Relaxed structures: GeSiO4

In GeSiO4, a fraction x of the Ge atoms was replaced by Sn. Every composition used one cell of 12 atoms with 2 of these sites, and the atoms and the lattice relaxed.

SnGeSi2O8 (Pmmm), relaxed in PBEsol (VASP):
{"group": "Pmmm", "cell": {"a": 2.869, "b": 6.231, "c": 6.3}, "sites": [["Ge", "1g", 0, 0.5, 0.5], ["O", "2m", 0, 0.2792, 0], ["O", "2n", 0, 0.1838, 0.5], ["O", "2s", 0.5, 0, 0.1922], ["O", "2t", 0.5, 0.5, 0.3159], ["Si", "1a", 0, 0, 0], ["Si", "1d", 0.5, 0, 0.5], ["Sn", "1f", 0.5, 0.5, 0]]}
